Relaxed structures: Cr2Al

In Cr2Al, one Cr atom in 18 was replaced by Er or Lu. All runs used one cell of 27 atoms, in which the atoms and the lattice relaxed.

Cr2Al (I4/mmm), relaxed in rVV10 (our DFT code):
{"group": "I4/mmm", "cell": {"a": 2.967, "c": 8.635}, "sites": [["Al", "2a", 0, 0, 0], ["Cr", "4e", 0, 0, 0.3167]]}

Cr2Al (I4/mmm), relaxed in MS1 (VASP):
{"group": "I4/mmm", "cell": {"a": 2.908, "c": 8.743}, "sites": [["Al", "2a", 0, 0, 0], ["Cr", "4e", 0, 0, 0.3138]]}

Lu substituting for Cr in Cr2Al (I4/mmm), 1 in 18, relaxed in r2SCAN (our DFT code):
{"group": "I4mm", "cell": {"a": 8.951, "c": 8.682}, "sites": [["Al", "2a", 0, 0, 0.3324], ["Al", "8c", 0.1764, 0.1764, 0.8376], ["Al", "8d", 0, 0.331, 0.3325], ["Cr", "2a", 0, 0, 0.0178], ["Cr", "8c", 0.1662, 0.1662, 0.1466], ["Cr", "8c", 0.1761, 0.1761, 0.5191], ["Cr", "8d", 0, 0.3346, 0.0153], ["Cr", "8d", 0, 0.3363, 0.6452], ["Lu", "2a", 0, 0, 0.6648]]}

Lu substituting for Cr in Cr2Al (I4/mmm), 1 in 18, relaxed in PBEsol (VASP):
{"group": "I4mm", "cell": {"a": 8.925, "c": 8.62}, "sites": [["Al", "2a", 0, 0, 0.3314], ["Al", "8c", 0.1753, 0.1753, 0.8373], ["Al", "8d", 0, 0.3313, 0.3327], ["Cr", "2a", 0, 0, 0.018], ["Cr", "8c", 0.1663, 0.1663, 0.1469], ["Cr", "8c", 0.1765, 0.1765, 0.5188], ["Cr", "8d", 0, 0.3348, 0.0158], ["Cr", "8d", 0, 0.3367, 0.6456], ["Lu", "2a", 0, 0, 0.6618]]}

Lu substituting for Cr in Cr2Al (I4/mmm), 1 in 18, relaxed in rVV10 (our DFT code):
{"group": "I4mm", "cell": {"a": 9.066, "c": 8.682}, "sites": [["Al", "2a", 0, 0, 0.3328], ["Al", "8c", 0.1768, 0.1768, 0.8373], ["Al", "8d", 0, 0.3312, 0.3324], ["Cr", "2a", 0, 0, 0.0167], ["Cr", "8c", 0.1661, 0.1661, 0.148], ["Cr", "8c", 0.1756, 0.1756, 0.5172], ["Cr", "8d", 0, 0.3344, 0.014], ["Cr", "8d", 0, 0.3363, 0.6468], ["Lu", "2a", 0, 0, 0.6676]]}

Lu substituting for Cr in Cr2Al (I4/mmm), 1 in 18, relaxed in MS1 (VASP):
{"group": "I4mm", "cell": {"a": 8.893, "c": 8.774}, "sites": [["Al", "2a", 0, 0, 0.3335], ["Al", "8c", 0.1765, 0.1765, 0.8378], ["Al", "8d", 0, 0.3314, 0.3323], ["Cr", "2a", 0, 0, 0.0186], ["Cr", "8c", 0.166, 0.166, 0.1456], ["Cr", "8c", 0.1764, 0.1764, 0.5203], ["Cr", "8d", 0, 0.3345, 0.0165], ["Cr", "8d", 0, 0.3357, 0.6431], ["Lu", "2a", 0, 0, 0.6653]]}

Lu substituting for Cr in Cr2Al (I4/mmm), 1 in 18, relaxed in r2SCAN+rVV10 (our DFT code):
{"group": "I4mm", "cell": {"a": 8.934, "c": 8.658}, "sites": [["Al", "2a", 0, 0, 0.3325], ["Al", "8c", 0.1764, 0.1764, 0.8375], ["Al", "8d", 0, 0.3311, 0.3325], ["Cr", "2a", 0, 0, 0.0175], ["Cr", "8c", 0.1661, 0.1661, 0.1467], ["Cr", "8c", 0.176, 0.176, 0.5189], ["Cr", "8d", 0, 0.3345, 0.0152], ["Cr", "8d", 0, 0.3362, 0.6454], ["Lu", "2a", 0, 0, 0.6649]]}

Lu substituting for Cr in Cr2Al (I4/mmm), 1 in 18, relaxed in HSE06 (our DFT code):
{"group": "I4mm", "cell": {"a": 8.882, "c": 8.742}, "sites": [["Al", "2a", 0, 0, 0.3343], ["Al", "8c", 0.178, 0.178, 0.8389], ["Al", "8d", 0, 0.3311, 0.3317], ["Cr", "2a", 0, 0, 0.0209], ["Cr", "8c", 0.166, 0.166, 0.146], ["Cr", "8c", 0.1767, 0.1767, 0.521], ["Cr", "8d", 0, 0.3344, 0.015], ["Cr", "8d", 0, 0.3355, 0.6414], ["Lu", "2a", 0, 0, 0.6687]]}
